Relaxed structures: MgMnBi2S4Cl2

One point defect at a time was put into MgMnBi2S4Cl2: Cl vacancy; Bi vacancy; Cl interstitial. The perfect cell has 30 atoms. Its lattice was held, and the atoms relaxed.

MgMnBi2S4Cl2 (C2/m), spin-polarized, not the ground state, relaxed in r2SCAN:
{"group": "C2/m", "cell": {"a": 12.526, "b": 3.864, "c": 9.465, "beta": 90.04}, "sites": [["Bi", "4i", 0.2178, 0.5, 0.7018], ["Cl", "4i", 0.127, 0.5, 0.0612], ["Mg", "2a", 0, 0, 0], ["Mn", "2c", 0, 0, 0.5], ["S", "4i", 0.0733, 0, 0.7466], ["S", "4i", 0.1371, 0.5, 0.448]]}

MgMnBi2S4Cl2 (C2/m), spin-polarized, not the ground state, relaxed in r2SCAN+rVV10:
{"group": "C2/m", "cell": {"a": 12.375, "b": 3.851, "c": 9.384, "beta": 90.22}, "sites": [["Bi", "4i", 0.2202, 0.5, 0.7042], ["Cl", "4i", 0.1293, 0.5, 0.0615], ["Mg", "2a", 0, 0, 0], ["Mn", "2c", 0, 0, 0.5], ["S", "4i", 0.073, 0, 0.7476], ["S", "4i", 0.1372, 0.5, 0.4474]]}

A neutral Cl vacancy in MgMnBi2S4Cl2 (C2/m), 30-atom cell, spin-polarized, not the ground state, relaxed in r2SCAN:
29
Lattice="6.2631 5.7966 0.0061 6.2631 -5.7966 0.0061 0.0033 0 -9.465" pbc="T T T"
Mg 0.018 0 -9.431
Cl 4.705 -3.898 -8.895
Cl 4.705 3.898 -8.895
S 7.123 -1.963 -7.081
S 7.123 1.963 -7.081
S 0.934 0 -7.016
Bi 2.823 -1.848 -6.691
Bi 8.851 0 -6.656
Bi 2.823 1.848 -6.691
S 4.515 0 -5.301
S 4.564 -3.866 -5.22
S 4.564 3.866 -5.22
Mn 6.273 -1.983 -4.697
Mn 12.504 0 -4.683
Mn 6.273 1.983 -4.697
S 7.986 -3.875 -4.196
S 7.911 0 -4.244
S 7.986 3.875 -4.196
Bi 3.378 0 -2.915
Bi 9.819 -1.949 -2.835
Bi 9.819 1.949 -2.835
S 11.625 0 -2.36
S 5.302 -1.912 -2.341
S 5.302 1.912 -2.341
Cl 7.986 -3.967 -0.53
Cl 7.581 0 -0.495
Cl 7.986 3.967 -0.53
Mg 6.418 -2.189 -0.052
Mg 6.418 2.189 -0.052

A neutral Cl vacancy in MgMnBi2S4Cl2 (C2/m), 30-atom cell, spin-polarized, not the ground state, relaxed in PBEsol:
29
Lattice="6.1291 5.7396 0.02 6.1291 -5.7396 0.02 -0.0179 0 -9.3014" pbc="T T T"
Mg -0.009 0 -9.271
Cl 4.531 -3.858 -8.74
Cl 4.531 3.858 -8.74
S 6.941 -1.942 -6.911
S 0.881 0 -6.879
S 6.941 1.942 -6.911
Bi 2.778 -1.862 -6.581
Bi 2.778 1.862 -6.581
Bi 8.739 0 -6.52
S 4.444 0 -5.184
S 4.462 -3.836 -5.14
S 4.462 3.836 -5.14
Mn 6.119 -1.955 -4.6
Mn 12.216 0 -4.59
Mn 6.119 1.955 -4.6
S 7.772 -3.805 -4.122
S 7.728 0 -4.122
S 7.772 3.805 -4.122
Bi 3.273 0 -2.82
Bi 9.528 -1.922 -2.744
Bi 9.528 1.922 -2.744
S 5.198 -1.886 -2.313
S 11.392 0 -2.326
S 5.198 1.886 -2.313
Cl 7.863 -3.931 -0.495
Cl 7.496 0 -0.471
Cl 7.863 3.931 -0.495
Mg 6.279 -2.153 -0.034
Mg 6.279 2.153 -0.034

A neutral Cl vacancy in MgMnBi2S4Cl2 (C2/m), 30-atom cell, spin-polarized, not the ground state, relaxed in r2SCAN+rVV10:
29
Lattice="6.1876 5.777 0.0162 6.1876 -5.777 0.0162 -0.012 0 -9.3841" pbc="T T T"
Mg -0.008 0 -9.348
Cl 4.599 -3.885 -8.803
Cl 4.599 3.885 -8.803
S 7.026 -1.953 -7.014
S 0.905 0 -6.965
S 7.026 1.953 -7.014
Bi 2.803 -1.841 -6.66
Bi 2.803 1.841 -6.66
Bi 8.776 0 -6.601
S 4.493 -3.854 -5.171
S 4.462 0 -5.241
S 4.493 3.854 -5.171
Mn 6.188 -1.973 -4.646
Mn 12.343 0 -4.623
Mn 6.188 1.973 -4.646
S 7.879 -3.857 -4.151
S 7.819 0 -4.186
S 7.879 3.857 -4.151
Bi 3.314 0 -2.863
Bi 9.661 -1.941 -2.773
Bi 9.661 1.941 -2.773
S 5.237 -1.903 -2.301
S 11.479 0 -2.313
S 5.237 1.903 -2.301
Cl 7.903 -3.95 -0.516
Cl 7.556 0 -0.495
Cl 7.903 3.95 -0.516
Mg 6.336 -2.164 -0.038
Mg 6.336 2.164 -0.038

A neutral Bi vacancy in MgMnBi2S4Cl2 (C2/m), 30-atom cell, spin-polarized, not the ground state, relaxed in r2SCAN:
29
Lattice="6.2631 5.7966 0.0061 6.2631 -5.7966 0.0061 0.0033 0 -9.465" pbc="T T T"
Cl 4.665 -3.845 -8.993
Cl 4.731 0 -8.966
Cl 4.665 3.845 -8.993
S 7.132 -1.926 -6.987
S 0.816 0 -6.955
S 7.132 1.926 -6.987
Bi 2.645 -1.952 -6.608
Bi 9.015 0 -6.56
Bi 2.645 1.952 -6.608
S 4.847 0 -5.349
S 4.504 -3.856 -5.228
S 4.504 3.856 -5.228
Mn 6.261 -1.824 -4.718
Mn 0.015 0 -4.665
Mn 6.261 1.824 -4.718
S 7.79 -3.729 -4.246
S 7.98 0 -4.199
S 7.79 3.729 -4.246
Bi 9.911 -2.12 -2.74
Bi 9.911 2.12 -2.74
S 5.418 -1.855 -2.543
S 5.418 1.855 -2.543
S 11.624 0 -2.444
Cl 7.92 0 -0.502
Cl 7.877 -3.836 -0.404
Cl 7.877 3.836 -0.404
Mg 6.263 -1.889 -0.096
Mg 0.051 0 -0.051
Mg 6.263 1.889 -0.096

A neutral Bi vacancy in MgMnBi2S4Cl2 (C2/m), 30-atom cell, spin-polarized, not the ground state, relaxed in PBEsol:
29
Lattice="6.1291 5.7396 0.02 6.1291 -5.7396 0.02 -0.0179 0 -9.3014" pbc="T T T"
Cl 4.509 -3.812 -8.81
Cl 4.557 0 -8.785
Cl 4.509 3.812 -8.81
S 6.952 -1.908 -6.839
S 0.784 0 -6.821
S 6.952 1.908 -6.839
Bi 2.647 -1.928 -6.516
Bi 8.848 0 -6.468
Bi 2.647 1.928 -6.516
S 4.713 0 -5.249
S 4.432 -3.812 -5.133
S 4.432 3.812 -5.133
Mn 6.105 -1.802 -4.628
Mn 0.031 0 -4.575
Mn 6.105 1.802 -4.628
S 7.592 -3.68 -4.153
S 7.592 3.68 -4.153
S 7.776 0 -4.104
Bi 9.624 -2.103 -2.657
Bi 9.624 2.103 -2.657
S 5.293 -1.808 -2.495
S 5.293 1.808 -2.495
S 11.37 0 -2.389
Cl 7.787 0 -0.469
Cl 7.747 -3.787 -0.384
Cl 7.747 3.787 -0.384
Mg 6.126 -1.871 -0.067
Mg 6.126 1.871 -0.067
Mg 0.056 0 -0.047

A neutral Bi vacancy in MgMnBi2S4Cl2 (C2/m), 30-atom cell, spin-polarized, not the ground state, relaxed in r2SCAN+rVV10:
29
Lattice="6.1876 5.777 0.0162 6.1876 -5.777 0.0162 -0.012 0 -9.3841" pbc="T T T"
Cl 4.577 -3.834 -8.883
Cl 4.621 0 -8.879
Cl 4.577 3.834 -8.883
S 7.029 -1.926 -6.926
S 0.815 0 -6.91
S 7.029 1.926 -6.926
Bi 2.663 -1.934 -6.567
Bi 2.663 1.934 -6.567
Bi 8.895 0 -6.529
S 4.704 0 -5.287
S 4.455 -3.844 -5.173
S 4.455 3.844 -5.173
Mn 6.162 -1.834 -4.672
Mn 6.162 1.834 -4.672
Mn 0.023 0 -4.621
S 7.711 -3.724 -4.194
S 7.862 0 -4.157
S 7.711 3.724 -4.194
Bi 9.749 -2.115 -2.68
Bi 9.749 2.115 -2.68
S 5.335 -1.834 -2.498
S 5.335 1.834 -2.498
S 11.476 0 -2.39
Cl 7.846 0 -0.482
Cl 7.809 -3.818 -0.414
Cl 7.809 3.818 -0.414
Mg 6.186 -1.886 -0.076
Mg 0.067 0 -0.052
Mg 6.186 1.886 -0.076

A neutral Cl interstitial in MgMnBi2S4Cl2 (C2/m), 30-atom cell, spin-polarized, not the ground state, relaxed in r2SCAN:
31
Lattice="6.2631 5.7966 0.0061 6.2631 -5.7966 0.0061 0.0033 0 -9.465" pbc="T T T"
Mg 12.362 0 -9.334
Cl 2.176 0 -9.155
Cl 4.823 -3.807 -8.88
Cl 4.823 3.807 -8.88
Cl 5.081 0 -8.648
S 7.21 -1.947 -7.046
S 7.21 1.947 -7.046
S 0.707 0 -6.699
Bi 2.649 -1.881 -6.616
Bi 8.994 0 -6.614
Bi 2.649 1.881 -6.616
S 4.578 -3.88 -5.23
S 4.478 0 -5.186
S 4.578 3.88 -5.23
Mn 6.197 -1.908 -4.716
Mn 6.197 1.908 -4.716
Mn 12.466 0 -4.538
S 7.927 -3.815 -4.208
S 7.932 0 -4.233
S 7.927 3.815 -4.208
Bi 9.758 -1.934 -2.799
Bi 3.4 0 -2.779
Bi 9.758 1.934 -2.799
S 5.227 -1.863 -2.384
S 5.227 1.863 -2.384
S 11.691 0 -2.336
Cl 7.934 -3.246 -1.041
Cl 7.934 3.246 -1.041
Cl 8.1 0 -0.541
Mg 6.379 -1.81 -0.038
Mg 6.379 1.81 -0.038

A neutral Cl interstitial in MgMnBi2S4Cl2 (C2/m), 30-atom cell, spin-polarized, not the ground state, relaxed in PBEsol:
31
Lattice="6.1291 5.7396 0.02 6.1291 -5.7396 0.02 -0.0179 0 -9.3014" pbc="T T T"
Mg 12.112 0 -9.123
Cl 2.217 0 -9.013
Cl 4.622 -3.774 -8.715
Cl 4.622 3.774 -8.715
Cl 4.99 0 -8.352
S 7.03 -1.942 -6.885
S 7.03 1.942 -6.885
S 0.686 0 -6.606
Bi 2.654 -1.861 -6.524
Bi 8.833 0 -6.526
Bi 2.654 1.861 -6.524
S 4.494 -3.842 -5.15
S 4.399 0 -5.086
S 4.494 3.842 -5.15
Mn 6.06 -1.891 -4.615
Mn 6.06 1.891 -4.615
Mn 12.183 0 -4.449
S 7.727 -3.777 -4.12
S 7.738 0 -4.14
S 7.727 3.777 -4.12
Bi 9.506 -1.904 -2.719
Bi 3.237 0 -2.701
Bi 9.506 1.904 -2.719
S 5.118 -1.83 -2.347
S 11.46 0 -2.275
S 5.118 1.83 -2.347
Cl 7.72 -3.27 -1.014
Cl 7.72 3.27 -1.014
Cl 7.948 0 -0.527
Mg 6.208 -1.803 -0.014
Mg 6.208 1.803 -0.014

A neutral Cl interstitial in MgMnBi2S4Cl2 (C2/m), 30-atom cell, spin-polarized, not the ground state, relaxed in r2SCAN+rVV10:
31
Lattice="6.1876 5.777 0.0162 6.1876 -5.777 0.0162 -0.012 0 -9.3841" pbc="T T T"
Mg 12.203 0 -9.21
Cl 2.18 0 -9.108
Cl 4.696 -3.798 -8.789
Cl 4.696 3.798 -8.789
Cl 5.017 0 -8.493
S 7.118 -1.95 -6.985
S 7.118 1.95 -6.985
S 0.698 0 -6.67
Bi 2.653 -1.878 -6.583
Bi 8.9 0 -6.579
Bi 2.653 1.878 -6.583
S 4.519 -3.863 -5.188
S 4.519 3.863 -5.188
S 4.419 0 -5.13
Mn 6.12 -1.897 -4.661
Mn 6.12 1.897 -4.661
Mn 12.319 0 -4.49
S 7.83 -3.798 -4.169
S 7.837 0 -4.188
S 7.83 3.798 -4.169
Bi 9.627 -1.92 -2.743
Bi 3.306 0 -2.726
Bi 9.627 1.92 -2.743
S 5.152 -1.843 -2.337
S 11.569 0 -2.286
S 5.152 1.843 -2.337
Cl 7.813 -3.251 -1.017
Cl 7.813 3.251 -1.017
Cl 8.01 0 -0.541
Mg 6.279 -1.806 -0.02
Mg 6.279 1.806 -0.02
